Relaxed structures: PrAu2Cd

Biaxial strain was applied to PrAu2Cd in the (001) plane. Positive strain is tensile. The atoms and the rest of the lattice relaxed, so that the only stress is the imposed one.

PrAu2Cd (Fm-3m), spin-polarized, not the ground state, relaxed in PBEsol (VASP):
{"group": "Fm-3m", "cell": {"a": 6.983}, "sites": [["Au", "8c", 0.25, 0.25, 0.25], ["Cd", "4b", 0, 0, 0.5], ["Pr", "4a", 0, 0, 0]]}

PrAu2Cd (Fm-3m), +0.75% biaxial strain in the (001) plane, spin-polarized, not the ground state, relaxed in PBEsol (VASP):
{"group": "I4/mmm", "cell": {"a": 4.975, "c": 6.914}, "sites": [["Au", "4d", 0, 0.5, 0.25], ["Cd", "2b", 0, 0, 0.5], ["Pr", "2a", 0, 0, 0]]}

PrAu2Cd (Fm-3m), +1.5% biaxial strain in the (001) plane, spin-polarized, not the ground state, relaxed in PBEsol (VASP):
{"group": "I4/mmm", "cell": {"a": 5.012, "c": 6.839}, "sites": [["Au", "4d", 0, 0.5, 0.25], ["Cd", "2b", 0, 0, 0.5], ["Pr", "2a", 0, 0, 0]]}

PrAu2Cd (Fm-3m), +2.25% biaxial strain in the (001) plane, spin-polarized, not the ground state, relaxed in PBEsol (VASP):
{"group": "I4/mmm", "cell": {"a": 5.049, "c": 6.776}, "sites": [["Au", "4d", 0, 0.5, 0.25], ["Cd", "2b", 0, 0, 0.5], ["Pr", "2a", 0, 0, 0]]}

PrAu2Cd (Fm-3m), +2.25% biaxial strain in the (001) plane, other dimensions held, spin-polarized, not the ground state, relaxed in PBEsol (VASP):
{"group": "I4/mmm", "cell": {"a": 5.049, "c": 6.983}, "sites": [["Au", "4d", 0, 0.5, 0.25], ["Cd", "2b", 0, 0, 0.5], ["Pr", "2a", 0, 0, 0]]}
